Relaxed structures: W3ReSe8

A uniaxial stress strained W3ReSe8 along [11-20]. Positive strain is tensile. The atoms and the rest of the lattice relaxed, so that the only stress is the imposed one.

W3ReSe8 (P-6m2), -1.6% uniaxial strain along [11-20], relaxed in PBE+D3(BJ):
{"group": "Amm2", "cell": {"a": 25.592, "b": 3.223, "c": 5.672}, "sites": [["Re", "2b", 0.5, 0, 0.0003], ["Se", "4c", 0.0663, 0, 0.6681], ["Se", "4c", 0.1844, 0, 0.9985], ["Se", "4c", 0.317, 0, 0.9985], ["Se", "4c", 0.4338, 0, 0.6684], ["W", "2a", 0, 0, 0.0003], ["W", "4c", 0.2507, 0, 0.6663]]}

W3ReSe8 (P-6m2), -0.8% uniaxial strain along [11-20], spin-polarized, relaxed in PBE+D3(BJ):
{"group": "Amm2", "cell": {"a": 25.525, "b": 3.249, "c": 5.674}, "sites": [["Re", "2b", 0.5, 0, 0.0001], ["Se", "4c", 0.0662, 0, 0.6674], ["Se", "4c", 0.1847, 0, 0.9992], ["Se", "4c", 0.3173, 0, 0.9992], ["Se", "4c", 0.4341, 0, 0.6676], ["W", "2a", 0, 0, 0.0001], ["W", "4c", 0.251, 0, 0.6665]]}

W3ReSe8 (P-6m2), +0.8% uniaxial strain along [11-20], spin-polarized, relaxed in PBE+D3(BJ):
{"group": "Amm2", "cell": {"a": 25.418, "b": 3.301, "c": 5.667}, "sites": [["Re", "2b", 0.5, 0, 0], ["Se", "4c", 0.0662, 0, 0.3341], ["Se", "4c", 0.1851, 0, 0.9991], ["Se", "4c", 0.3175, 0, 0.9991], ["Se", "4c", 0.4347, 0, 0.3344], ["W", "2a", 0, 0, 0.0002], ["W", "4c", 0.2512, 0, 0.3331]]}

W3ReSe8 (P-6m2), +1.6% uniaxial strain along [11-20], spin-polarized, relaxed in PBE+D3(BJ):
{"group": "Amm2", "cell": {"a": 25.375, "b": 3.328, "c": 5.659}, "sites": [["Re", "2b", 0.5, 0, 0.0001], ["Se", "4c", 0.0661, 0, 0.335], ["Se", "4c", 0.1852, 0, 0.998], ["Se", "4c", 0.3175, 0, 0.998], ["Se", "4c", 0.435, 0, 0.3361], ["W", "2a", 0, 0, 0.0003], ["W", "4c", 0.2514, 0, 0.3327]]}

W3ReSe8 (P-6m2), +1.6% uniaxial strain along [11-20], other dimensions held, spin-polarized, relaxed in PBE+D3(BJ):
{"group": "Amm2", "cell": {"a": 25.465, "b": 3.328, "c": 5.673}, "sites": [["Re", "2b", 0.5, 0, 0.0001], ["Se", "4c", 0.0659, 0, 0.3348], ["Se", "4c", 0.1855, 0, 0.9983], ["Se", "4c", 0.3173, 0, 0.9983], ["Se", "4c", 0.4353, 0, 0.3357], ["W", "2a", 0, 0, 0.0003], ["W", "4c", 0.2514, 0, 0.3328]]}
